Relaxed structures: SnSi4C

One point defect at a time was put into strained SnSi4C: Sn-on-Si antisite (next to 1 Si and 3 Sn); Si vacancy (next to 3 C and 1 Si). The perfect cell has 24 atoms. Its lattice was held, and the atoms relaxed.

SnSi4C (P3m1), under -1.6% of biaxial strain in the (0001) plane (on the ordered crystal's own axes), relaxed in PBEsol (VASP):
{"group": "P3m1", "cell": {"a": 3.613, "c": 9.577}, "sites": [["C", "1c", "2/3", "1/3", 0.8266], ["Si", "1a", 0, 0, 0.5324], ["Si", "1b", "1/3", "2/3", 0.1216], ["Si", "1b", "1/3", "2/3", 0.877], ["Si", "1c", "2/3", "1/3", 0.6267], ["Sn", "1a", 0, 0, 0.2656]]}

A neutral Sn-on-Si antisite (next to 1 Si and 3 Sn) in SnSi4C (P3m1), under -1.6% of biaxial strain in the (0001) plane (on the ordered crystal's own axes), 24-atom cell, relaxed in PBEsol (VASP):
{"group": "P3m1", "cell": {"a": 7.227, "c": 9.577}, "sites": [["C", "1c", "2/3", "1/3", 0.1692], ["C", "3d", 0.1752, 0.3505, 0.1755], ["Si", "1a", 0, 0, 0.1576], ["Si", "1b", "1/3", "2/3", 0.4773], ["Si", "1c", "2/3", "1/3", 0.367], ["Si", "3d", 0.0073, 0.5036, 0.1223], ["Si", "3d", 0.1704, 0.3407, 0.374], ["Si", "3d", 0.3333, 0.1666, 0.4592], ["Si", "3d", 0.5001, 0.0002, 0.8775], ["Sn", "1a", 0, 0, 0.8939], ["Sn", "1b", "1/3", "2/3", 0.7396], ["Sn", "3d", 0.3509, 0.1754, 0.7232]]}

A neutral Si vacancy (next to 3 C and 1 Si) in SnSi4C (P3m1), under -1.6% of biaxial strain in the (0001) plane (on the ordered crystal's own axes), 24-atom cell, relaxed in PBEsol (VASP):
{"group": "P3m1", "cell": {"a": 7.227, "c": 9.577}, "sites": [["C", "1c", "2/3", "1/3", 0.1747], ["C", "3d", 0.1752, 0.3503, 0.1581], ["Si", "1a", 0, 0, 0.0758], ["Si", "1b", "1/3", "2/3", 0.4746], ["Si", "1c", "2/3", "1/3", 0.3705], ["Si", "3d", 0.0052, 0.5026, 0.1139], ["Si", "3d", 0.1707, 0.3413, 0.3573], ["Si", "3d", 0.3283, 0.1642, 0.453], ["Si", "3d", 0.5453, 0.0905, 0.8736], ["Sn", "1b", "1/3", "2/3", 0.7559], ["Sn", "3d", 0.2691, 0.1345, 0.7191]]}
